Relaxed structures: Ni2AlFe

A uniaxial stress strained Ni2AlFe along [001]. Positive strain is tensile. The atoms and the rest of the lattice relaxed, so that the only stress is the imposed one.

Ni2AlFe (P4/mmm), -1.5% uniaxial strain along [001], spin-polarized, relaxed in PBE (VASP):
{"group": "P4/mmm", "cell": {"a": 2.694, "c": 6.478}, "sites": [["Al", "1a", 0, 0, 0], ["Fe", "1b", 0, 0, 0.5], ["Ni", "2h", 0.5, 0.5, 0.2448]]}

Ni2AlFe (P4/mmm), +1.5% uniaxial strain along [001], spin-polarized, relaxed in PBE (VASP):
{"group": "P4/mmm", "cell": {"a": 2.658, "c": 6.676}, "sites": [["Al", "1a", 0, 0, 0], ["Fe", "1b", 0, 0, 0.5], ["Ni", "2h", 0.5, 0.5, 0.2455]]}

Ni2AlFe (P4/mmm), +3% uniaxial strain along [001], spin-polarized, relaxed in PBE (VASP):
{"group": "P4/mmm", "cell": {"a": 2.642, "c": 6.774}, "sites": [["Al", "1a", 0, 0, 0], ["Fe", "1b", 0, 0, 0.5], ["Ni", "2h", 0.5, 0.5, 0.2459]]}

Ni2AlFe (P4/mmm), +3% uniaxial strain along [001], other dimensions held, spin-polarized, relaxed in PBE (VASP):
{"group": "P4/mmm", "cell": {"a": 2.676, "c": 6.774}, "sites": [["Al", "1a", 0, 0, 0], ["Fe", "1b", 0, 0, 0.5], ["Ni", "2h", 0.5, 0.5, 0.2455]]}
